Relaxed structures: Ga4B3P7

In Ga4B3P7, every Ga atom was replaced by Al or In. Each began in the structure of Ga4B3P7, and the atoms and the lattice relaxed within its symmetry.

In4B3P7 (Cm), held on the lattice of Ga4B3P7, relaxed in PBE (VASP):
{"group": "Cm", "cell": {"a": 15.851, "b": 3.566, "c": 8.828, "beta": 112.45}, "sites": [["B", "2a", 0.1582, 0, 0.4172], ["B", "2a", 0.2205, 0.5, 0.1761], ["B", "2a", 0.3371, 0.5, 0.5532], ["In", "2a", 0.0152, 0, 0.9916], ["In", "2a", 0.0668, 0.5, 0.6941], ["In", "2a", 0.2718, 0, 0.8457], ["In", "2a", 0.4401, 0, 0.316], ["P", "2a", 0.1091, 0.5, 0.4529], ["P", "2a", 0.1668, 0, 0.2067], ["P", "2a", 0.2028, 0.5, 0.9488], ["P", "2a", 0.281, 0, 0.5761], ["P", "2a", 0.3412, 0.5, 0.3399], ["P", "2a", 0.4265, 0, 0.0379], ["P", "2a", 0.463, 0.5, 0.6937]]}
